Tetragonal KLi2BiS4 from first principles

KLi2BiS4 was built from KNa2AsS4 (I-42m) by replacing Na by Li, then replacing As by Bi.

How was it computed?
Structure relaxed by r2SCAN in our DFT code. Relaxed separately: the hybrid HSE06 (our DFT code) and PBEsol (our DFT code).

Computing times, on virtual CPUs of a shared Intel Xeon server
Method | k-points | One run
r2SCAN (our DFT code) | 6×6×6 | 2.2 min on 1 CPU
r2SCAN (GPAW) | 6×6×6 | not given
PBEsol (our DFT code) | 6×6×6 | 78 s on 1 CPU
r2SCAN+D4 (our DFT code) | 6×6×6 | 77 s on 1 CPU
DD-RSH-CAM (VASP) | 3×3×3 | not given
HSE06 (our DFT code) | 3×3×3 | 2 min on 1 CPU
One run is the wall time to compute the 8-atom cell from scratch, at fixed geometry with those k-points, plus any analysis of its bands, orbitals and charges, which differs between methods. One run of DD-RSH-CAM (VASP) leaves out the run for its permittivity. Semilocal runs correct the energies, forces and stresses of HSE06 (our DFT code) for a coarse k-mesh, and a single run's time leaves them out.

Spin-orbit coupling is left out of the properties listed below, though the crystal holds Bi. The formation energy's elemental references include the S8 molecule. The HSE06 k-mesh is coarse, which can put its gap about 0.05 eV off.

Where are the atoms?
data_KLi2BiS4
_symmetry_space_group_name_H-M 'I-42m'
_symmetry_Int_Tables_number 121
_cell_length_a 6.785
_cell_length_b 6.785
_cell_length_c 8.614
_cell_angle_alpha 90
_cell_angle_beta 90
_cell_angle_gamma 90
loop_
_atom_site_label
_atom_site_fract_x
_atom_site_fract_y
_atom_site_fract_z
Li1 0 0.5 0.25
S1 0.2077 0.2077 0.3338
K1 0 0 0
Bi1 0 0 0.5

What does the calculation predict?
Property | Method and value
Band gap (eV) | r2SCAN gives 1.32, HSE06 gives 2.22, PBEsol gives 0.88
Formation energy (eV/atom) | r2SCAN gives −0.906, HSE06 gives −0.824, PBEsol gives −0.761
Volume per atom (Å³) | r2SCAN gives 24.78, HSE06 gives 24.99, PBEsol gives 23.96
Mean static permittivity | r2SCAN gives 8.6
Bulk modulus (GPa) | HSE06 gives 25, PBEsol gives 26

In r2SCAN the gap is direct; the valence edge is mainly S p; the conduction edge is mainly S p and Bi s.

What is known of its stability?
At 0 K, r2SCAN finds no imaginary vibration at the zone centre.